Relaxed structures: Zn2GePbAs4

In Zn2GePbAs4, a fraction x of the Zn atoms was replaced by Cd. Every composition used one cell of 16 atoms with 4 of these sites, and the atoms and the lattice relaxed.

Zn2GePbAs4 (Fmm2), relaxed in r2SCAN (VASP):
{"group": "Fmm2", "cell": {"a": 8.263, "b": 8.263, "c": 11.478}, "sites": [["As", "8c", 0, 0.2289, 0.1358], ["As", "8d", 0.2291, 0, 0.8643], ["Ge", "4a", 0, 0, 0.9999], ["Pb", "4a", 0, 0, 0.5001], ["Zn", "8b", 0.25, 0.25, 0.25]]}

Zn2GePbAs4 (Fmm2), relaxed in PBEsol (GPAW):
{"group": "Fmm2", "cell": {"a": 8.241, "b": 8.243, "c": 11.415}, "sites": [["As", "8c", 0, 0.23, 0.1368], ["As", "8d", 0.2299, 0, 0.8631], ["Ge", "4a", 0, 0, 0.0001], ["Pb", "4a", 0, 0, 0.4999], ["Zn", "8b", 0.25, 0.25, 0.2501]]}

Zn3CdGe2Pb2As8 (C2), relaxed in PBEsol (GPAW):
{"group": "C2", "cell": {"a": 8.306, "b": 11.553, "c": 8.313, "beta": 90.0}, "sites": [["As", "4c", 0.0201, 0.6141, 0.7507], ["As", "4c", 0.0207, 0.1175, 0.2373], ["As", "4c", 0.2382, 0.3796, 0.4786], ["As", "4c", 0.2497, 0.8884, 0.9808], ["Cd", "2b", 0, 0.9994, 0.5], ["Ge", "4c", 0.2495, 0.2501, 0.2452], ["Pb", "4c", 0.2492, 0.25, 0.7524], ["Zn", "2a", 0, 0.5009, 0], ["Zn", "2a", 0, 0.9972, 0], ["Zn", "2b", 0, 0.5028, 0.5]]}

ZnCdGePbAs4 (C2), relaxed in r2SCAN (VASP):
{"group": "C2", "cell": {"a": 8.413, "b": 11.752, "c": 5.948, "beta": 134.99}, "sites": [["As", "4c", 0.2156, 0.1302, 0.4566], ["As", "4c", 0.2403, 0.8698, 0.0244], ["Cd", "2b", 0, 0.7496, 0.5], ["Ge", "2a", 0, 0.0001, 0], ["Pb", "2a", 0, 0.4999, 0], ["Zn", "2b", 0, 0.2505, 0.5]]}

ZnCdGePbAs4 (C2), relaxed in PBEsol (GPAW):
{"group": "C2", "cell": {"a": 8.379, "b": 11.667, "c": 5.927, "beta": 134.98}, "sites": [["As", "4c", 0.2176, 0.1315, 0.4588], ["As", "4c", 0.2411, 0.8685, 0.0236], ["Cd", "2b", 0, 0.75, 0.5], ["Ge", "2a", 0, 0.0001, 0], ["Pb", "2a", 0, 0.5, 0], ["Zn", "2b", 0, 0.25, 0.5]]}

ZnCd3Ge2Pb2As8 (C2), relaxed in PBEsol (GPAW):
{"group": "C2", "cell": {"a": 8.43, "b": 11.874, "c": 8.429, "beta": 90.01}, "sites": [["As", "4c", 0.0207, 0.38, 0.2628], ["As", "4c", 0.0211, 0.877, 0.7487], ["As", "4c", 0.2379, 0.617, 0.5199], ["As", "4c", 0.2492, 0.6259, 0.9782], ["Cd", "2a", 0, 0.0013, 0], ["Cd", "2a", 0, 0.4957, 0], ["Cd", "2b", 0, 0.0045, 0.5], ["Ge", "4c", 0.2491, 0.7499, 0.7451], ["Pb", "4c", 0.249, 0.75, 0.2526], ["Zn", "2b", 0, 0.4989, 0.5]]}

Cd2GePbAs4 (Fmm2), relaxed in r2SCAN (VASP):
{"group": "Fmm2", "cell": {"a": 8.506, "b": 8.512, "c": 12.213}, "sites": [["As", "8c", 0, 0.2275, 0.124], ["As", "8d", 0.2276, 0, 0.876], ["Cd", "8b", 0.25, 0.25, 0.25], ["Ge", "4a", 0, 0, 0], ["Pb", "4a", 0, 0, 0.5002]]}

Cd2GePbAs4 (Fmm2), relaxed in PBEsol (GPAW):
{"group": "Fmm2", "cell": {"a": 8.476, "b": 8.481, "c": 12.069}, "sites": [["As", "8c", 0, 0.2289, 0.1256], ["As", "8d", 0.2289, 0, 0.8743], ["Cd", "8b", 0.25, 0.25, 0.2501], ["Ge", "4a", 0, 0, 0], ["Pb", "4a", 0, 0, 0.5]]}
